Relaxed structures: PdSe2

Biaxial strain was applied to PdSe2 in the (001) plane. Positive strain is tensile. The atoms and the rest of the lattice relaxed, so that the only stress is the imposed one.

PdSe2 (P21/c), relaxed in LDA (our DFT code) (doubtful: it relaxed to a cell whose proportions differ from the given one's by over 8%):
{"group": "P2_1/c", "cell": {"a": 3.909, "b": 5.96, "c": 6.085, "beta": 123.85}, "sites": [["Pd", "2a", 0, 0, 0], ["Se", "4e", 0.2087, 0.1152, 0.6958]]}

PdSe2 (P21/c), relaxed in optB88-vdW (CP2K):
{"group": "P2_1/c", "cell": {"a": 4.189, "b": 5.9, "c": 6.033, "beta": 115.63}, "sites": [["Pd", "2a", 0, 0, 0], ["Se", "4e", 0.2036, 0.111, 0.6793]]}

PdSe2 (P21/c), -2% biaxial strain in the (001) plane, relaxed in rVV10 (VASP):
{"group": "P2_1/c", "cell": {"a": 4.157, "b": 5.807, "c": 6.026, "beta": 111.0}, "sites": [["Pd", "2a", 0, 0, 0], ["Se", "4e", 0.201, 0.1086, 0.6684]]}

PdSe2 (P21/c), -2% biaxial strain in the (001) plane, relaxed in LDA (our DFT code):
{"group": "P2_1/c", "cell": {"a": 3.904, "b": 5.653, "c": 5.886, "beta": 115.93}, "sites": [["Pd", "2a", 0, 0, 0], ["Se", "4e", 0.2191, 0.1098, 0.6842]]}

PdSe2 (P21/c), -2% biaxial strain in the (001) plane, relaxed in r2SCAN+rVV10 (VASP):
{"group": "P2_1/c", "cell": {"a": 4.107, "b": 5.612, "c": 5.897, "beta": 107.42}, "sites": [["Pd", "2a", 0, 0, 0], ["Se", "4e", 0.196, 0.1062, 0.6597]]}

PdSe2 (P21/c), -2% biaxial strain in the (001) plane, relaxed in optB88-vdW (CP2K):
{"group": "P2_1/c", "cell": {"a": 4.112, "b": 5.782, "c": 6.006, "beta": 110.2}, "sites": [["Pd", "2a", 0, 0, 0], ["Se", "4e", 0.2048, 0.1077, 0.6669]]}

PdSe2 (P21/c), -1% biaxial strain in the (001) plane, relaxed in rVV10 (VASP):
{"group": "P2_1/c", "cell": {"a": 4.197, "b": 5.866, "c": 6.028, "beta": 112.95}, "sites": [["Pd", "2a", 0, 0, 0], ["Se", "4e", 0.1989, 0.1104, 0.6725]]}

PdSe2 (P21/c), -1% biaxial strain in the (001) plane, relaxed in LDA (our DFT code):
{"group": "P2_1/c", "cell": {"a": 3.947, "b": 5.711, "c": 5.889, "beta": 117.21}, "sites": [["Pd", "2a", 0, 0, 0], ["Se", "4e", 0.2149, 0.1116, 0.6859]]}

PdSe2 (P21/c), -1% biaxial strain in the (001) plane, relaxed in r2SCAN+rVV10 (VASP):
{"group": "P2_1/c", "cell": {"a": 4.145, "b": 5.669, "c": 5.888, "beta": 108.94}, "sites": [["Pd", "2a", 0, 0, 0], ["Se", "4e", 0.1934, 0.108, 0.6626]]}

PdSe2 (P21/c), -1% biaxial strain in the (001) plane, relaxed in optB88-vdW (CP2K):
{"group": "P2_1/c", "cell": {"a": 4.151, "b": 5.841, "c": 6.005, "beta": 112.1}, "sites": [["Pd", "2a", 0, 0, 0], ["Se", "4e", 0.2029, 0.1095, 0.6709]]}

PdSe2 (P21/c), +1% biaxial strain in the (001) plane, relaxed in rVV10 (VASP):
{"group": "P2_1/c", "cell": {"a": 4.275, "b": 5.985, "c": 6.058, "beta": 117.39}, "sites": [["Pd", "2a", 0, 0, 0], ["Se", "4e", 0.1954, 0.1134, 0.6817]]}

PdSe2 (P21/c), +1% biaxial strain in the (001) plane, relaxed in LDA (our DFT code):
{"group": "P2_1/c", "cell": {"a": 4.039, "b": 5.826, "c": 6.027, "beta": 122.93}, "sites": [["Pd", "2a", 0, 0, 0], ["Se", "4e", 0.207, 0.1136, 0.6959]]}

PdSe2 (P21/c), +1% biaxial strain in the (001) plane, relaxed in r2SCAN+rVV10 (VASP):
{"group": "P2_1/c", "cell": {"a": 4.216, "b": 5.784, "c": 5.882, "beta": 112.11}, "sites": [["Pd", "2a", 0, 0, 0], ["Se", "4e", 0.1884, 0.1116, 0.6687]]}

PdSe2 (P21/c), +1% biaxial strain in the (001) plane, relaxed in optB88-vdW (CP2K):
{"group": "P2_1/c", "cell": {"a": 4.226, "b": 5.959, "c": 6.033, "beta": 116.85}, "sites": [["Pd", "2a", 0, 0, 0], ["Se", "4e", 0.2009, 0.1125, 0.6814]]}

PdSe2 (P21/c), +2% biaxial strain in the (001) plane, relaxed in rVV10 (VASP):
{"group": "P2_1/c", "cell": {"a": 4.317, "b": 6.044, "c": 6.066, "beta": 118.71}, "sites": [["Pd", "2a", 0, 0, 0], ["Se", "4e", 0.1916, 0.1149, 0.6835]]}

PdSe2 (P21/c), +2% biaxial strain in the (001) plane, relaxed in LDA (our DFT code):
{"group": "P2_1/c", "cell": {"a": 4.082, "b": 5.884, "c": 6.015, "beta": 123.64}, "sites": [["Pd", "2a", 0, 0, 0], ["Se", "4e", 0.2039, 0.1149, 0.6962]]}

PdSe2 (P21/c), +2% biaxial strain in the (001) plane, relaxed in r2SCAN+rVV10 (VASP):
{"group": "P2_1/c", "cell": {"a": 4.253, "b": 5.841, "c": 5.882, "beta": 113.67}, "sites": [["Pd", "2a", 0, 0, 0], ["Se", "4e", 0.1857, 0.1132, 0.6717]]}

PdSe2 (P21/c), +2% biaxial strain in the (001) plane, relaxed in optB88-vdW (CP2K):
{"group": "P2_1/c", "cell": {"a": 4.267, "b": 6.018, "c": 6.036, "beta": 118.02}, "sites": [["Pd", "2a", 0, 0, 0], ["Se", "4e", 0.1975, 0.114, 0.683]]}

PdSe2 (P21/c), +2% biaxial strain in the (001) plane, other dimensions held, relaxed in rVV10 (VASP):
{"group": "P2_1/c", "cell": {"a": 4.321, "b": 6.044, "c": 6.079, "beta": 116.61}, "sites": [["Pd", "2a", 0, 0, 0], ["Se", "4e", 0.1875, 0.1148, 0.6786]]}

PdSe2 (P21/c), +2% biaxial strain in the (001) plane, other dimensions held, relaxed in LDA (our DFT code):
{"group": "P2_1/c", "cell": {"a": 4.07, "b": 5.884, "c": 5.916, "beta": 118.84}, "sites": [["Pd", "2a", 0, 0, 0], ["Se", "4e", 0.1971, 0.1163, 0.6855]]}

PdSe2 (P21/c), +2% biaxial strain in the (001) plane, other dimensions held, relaxed in r2SCAN+rVV10 (VASP):
{"group": "P2_1/c", "cell": {"a": 4.266, "b": 5.841, "c": 5.903, "beta": 111.03}, "sites": [["Pd", "2a", 0, 0, 0], ["Se", "4e", 0.1807, 0.1132, 0.6655]]}

PdSe2 (P21/c), +2% biaxial strain in the (001) plane, other dimensions held, relaxed in optB88-vdW (CP2K):
{"group": "P2_1/c", "cell": {"a": 4.272, "b": 6.018, "c": 6.056, "beta": 116.07}, "sites": [["Pd", "2a", 0, 0, 0], ["Se", "4e", 0.1927, 0.1139, 0.6782]]}
